Relaxed structures: Pb2O3

A uniaxial stress strained Pb2O3 along [100]. Positive strain is tensile. The atoms and the rest of the lattice relaxed, so that the only stress is the imposed one.

Pb2O3 (P21/c), +1% uniaxial strain along [100], relaxed in r2SCAN:
{"group": "P2_1/c", "cell": {"a": 7.677, "b": 5.658, "c": 7.862, "beta": 113.09}, "sites": [["O", "4e", 0.0628, 0.5691, 0.8585], ["O", "4e", 0.1891, 0.0907, 0.0504], ["O", "4e", 0.3673, 0.6278, 0.2614], ["Pb", "4e", 0.0878, 0.7457, 0.617], ["Pb", "4e", 0.3869, 0.2422, 0.3491]]}

Pb2O3 (P21/c), +1% uniaxial strain along [100], relaxed in PBEsol:
{"group": "P2_1/c", "cell": {"a": 7.643, "b": 5.653, "c": 7.795, "beta": 112.95}, "sites": [["O", "4e", 0.0705, 0.5638, 0.8612], ["O", "4e", 0.1897, 0.0935, 0.0492], ["O", "4e", 0.3712, 0.6286, 0.2678], ["Pb", "4e", 0.0908, 0.7458, 0.6175], ["Pb", "4e", 0.3873, 0.2408, 0.3559]]}

Pb2O3 (P21/c), +1% uniaxial strain along [100], relaxed in r2SCAN+rVV10:
{"group": "P2_1/c", "cell": {"a": 7.63, "b": 5.631, "c": 7.798, "beta": 113.13}, "sites": [["O", "4e", 0.0661, 0.5672, 0.8597], ["O", "4e", 0.1898, 0.0917, 0.0493], ["O", "4e", 0.3694, 0.6272, 0.2659], ["Pb", "4e", 0.0896, 0.7458, 0.6178], ["Pb", "4e", 0.388, 0.2402, 0.3548]]}

Pb2O3 (P21/c), +2% uniaxial strain along [100], relaxed in r2SCAN:
{"group": "P2_1/c", "cell": {"a": 7.753, "b": 5.643, "c": 7.845, "beta": 113.15}, "sites": [["O", "4e", 0.0627, 0.5687, 0.8587], ["O", "4e", 0.1876, 0.0915, 0.0497], ["O", "4e", 0.3667, 0.6283, 0.2607], ["Pb", "4e", 0.0885, 0.7458, 0.6176], ["Pb", "4e", 0.3862, 0.2423, 0.3482]]}

Pb2O3 (P21/c), +2% uniaxial strain along [100], relaxed in PBEsol:
{"group": "P2_1/c", "cell": {"a": 7.719, "b": 5.638, "c": 7.779, "beta": 113.04}, "sites": [["O", "4e", 0.0702, 0.5634, 0.8613], ["O", "4e", 0.1882, 0.0942, 0.0486], ["O", "4e", 0.3707, 0.6293, 0.2672], ["Pb", "4e", 0.0914, 0.7458, 0.618], ["Pb", "4e", 0.3865, 0.241, 0.3551]]}

Pb2O3 (P21/c), +2% uniaxial strain along [100], relaxed in r2SCAN+rVV10:
{"group": "P2_1/c", "cell": {"a": 7.705, "b": 5.617, "c": 7.781, "beta": 113.18}, "sites": [["O", "4e", 0.066, 0.5667, 0.8598], ["O", "4e", 0.1882, 0.0925, 0.0486], ["O", "4e", 0.3689, 0.6278, 0.2653], ["Pb", "4e", 0.0903, 0.7458, 0.6183], ["Pb", "4e", 0.387, 0.2403, 0.3541]]}

Pb2O3 (P21/c), +3% uniaxial strain along [100], relaxed in r2SCAN:
{"group": "P2_1/c", "cell": {"a": 7.829, "b": 5.629, "c": 7.833, "beta": 113.26}, "sites": [["O", "4e", 0.0624, 0.5683, 0.8587], ["O", "4e", 0.1861, 0.0922, 0.0493], ["O", "4e", 0.3662, 0.6289, 0.2602], ["Pb", "4e", 0.0891, 0.7459, 0.6181], ["Pb", "4e", 0.3856, 0.2423, 0.3473]]}

Pb2O3 (P21/c), +3% uniaxial strain along [100], relaxed in PBEsol:
{"group": "P2_1/c", "cell": {"a": 7.794, "b": 5.624, "c": 7.765, "beta": 113.14}, "sites": [["O", "4e", 0.07, 0.5629, 0.8614], ["O", "4e", 0.1868, 0.0949, 0.048], ["O", "4e", 0.3702, 0.63, 0.2666], ["Pb", "4e", 0.0919, 0.7458, 0.6186], ["Pb", "4e", 0.3859, 0.2411, 0.3542]]}

Pb2O3 (P21/c), +3% uniaxial strain along [100], relaxed in r2SCAN+rVV10:
{"group": "P2_1/c", "cell": {"a": 7.781, "b": 5.602, "c": 7.765, "beta": 113.25}, "sites": [["O", "4e", 0.0658, 0.5662, 0.8598], ["O", "4e", 0.1867, 0.0934, 0.048], ["O", "4e", 0.3683, 0.6284, 0.2646], ["Pb", "4e", 0.091, 0.7458, 0.6188], ["Pb", "4e", 0.3861, 0.2404, 0.3534]]}

Pb2O3 (P21/c), +3% uniaxial strain along [100], other dimensions held, relaxed in r2SCAN:
{"group": "P2_1/c", "cell": {"a": 7.829, "b": 5.673, "c": 7.914, "beta": 113.63}, "sites": [["O", "4e", 0.059, 0.5709, 0.8579], ["O", "4e", 0.1869, 0.0899, 0.0509], ["O", "4e", 0.3654, 0.6294, 0.2576], ["Pb", "4e", 0.0867, 0.7457, 0.6177], ["Pb", "4e", 0.3865, 0.2446, 0.3433]]}

Pb2O3 (P21/c), +3% uniaxial strain along [100], other dimensions held, relaxed in PBEsol:
{"group": "P2_1/c", "cell": {"a": 7.794, "b": 5.668, "c": 7.847, "beta": 113.49}, "sites": [["O", "4e", 0.0662, 0.566, 0.8605], ["O", "4e", 0.1877, 0.0924, 0.0497], ["O", "4e", 0.3693, 0.6305, 0.2636], ["Pb", "4e", 0.0893, 0.7456, 0.6181], ["Pb", "4e", 0.3869, 0.2434, 0.3492]]}

Pb2O3 (P21/c), +3% uniaxial strain along [100], other dimensions held, relaxed in r2SCAN+rVV10:
{"group": "P2_1/c", "cell": {"a": 7.781, "b": 5.647, "c": 7.853, "beta": 113.69}, "sites": [["O", "4e", 0.0623, 0.5692, 0.8592], ["O", "4e", 0.1877, 0.0907, 0.0499], ["O", "4e", 0.3675, 0.629, 0.2619], ["Pb", "4e", 0.0882, 0.7457, 0.6185], ["Pb", "4e", 0.3876, 0.2425, 0.3487]]}
